Cu2IrAg (C2/m)

Cu2IrAg was built from Ru2IrAg (C2/m; itself made from RuIr by substitution) by replacing Ru by Cu.

VASP relaxed the cell in PBEsol, with PBE PAW potentials (Cu, Ag, Ir), a 500 eV cutoff, Gaussian smearing of 0.1 eV. A copy was also relaxed with the machine-learned potential SevenNet-l3i5.

Computing times, on virtual CPUs of a shared server
Method | k-points | One run
PBEsol (VASP) | 15×15×8 | 5.2 min on 1 CPU
TPSS (VASP) | 15×15×8 | 7.7 min on 6 CPUs
SevenNet-l3i5 | n/a | under 1 s on 1 CPU
One run is the wall time to compute the 4-atom cell from scratch, at fixed geometry with those k-points, plus any analysis of its bands, orbitals and charges, which differs between methods.

The plasma energy is the unscreened one, from the bands' slopes on the Fermi surface, which was sampled on a fine grid of its own, and not on the k-mesh. It is not the plasmon's energy, which is shifted by transitions between bands. Among metals that have been measured, Drude fits to optical data mostly come within 10% of such values for simple and noble metals. They are up to about 40% lower for transition metals and their compounds, and lower still for strongly correlated ones. The mean over directions is a root mean square. Spin-orbit coupling can matter with Ir: in tests on metals with 5d elements, it lowered the plasma energy by 5% typically and 17% at most. The product ρλ of resistivity and mean free path follows from the Fermi surface alone, which was sampled on a fine grid of its own, and not on the k-mesh. It assumes one mean free path λ for all electrons, and gives neither ρ nor λ by itself. The smaller it is, the less resistivity a thin film's or wire's surfaces add. As a guide to real films it is rough: among metals that have been measured, fits to resistivity against thickness match it for some, and are larger for most, at times tenfold. The mean over directions is a harmonic one. Spin-orbit coupling can matter with Ir: in tests on W and Pt, it raised ρλ by 10 to 25%.

The crystal is monoclinic, C2/m (No. 12), with a = 8.656 Å, b = 2.644 Å, c = 4.816 Å, β = 99.4°. Its sites are Cu 4i (0.746, 0, 0.233); Ag 2d (0, 1/2, 1/2); Ir 2a (0, 0, 0).

Property | Method and value
Formation energy (eV/atom) | PBEsol gives 0.237, SevenNet-l3i5 gives 0.271
Volume per atom (Å³) | PBEsol gives 13.59, SevenNet-l3i5 gives 14.24
Drude plasma energy (mean over directions), in eV | PBEsol gives 5.16
Resistivity times mean free path, ρλ (mean over directions), in 10⁻¹⁶ Ω m² | PBEsol gives 9.70

It has no band gap in PBEsol, and the states at the Fermi level are mainly Ir d.

At 0 K, SevenNet-l3i5 finds no imaginary vibration in a supercell of 32 atoms. In PBEsol it is unstable against its elements.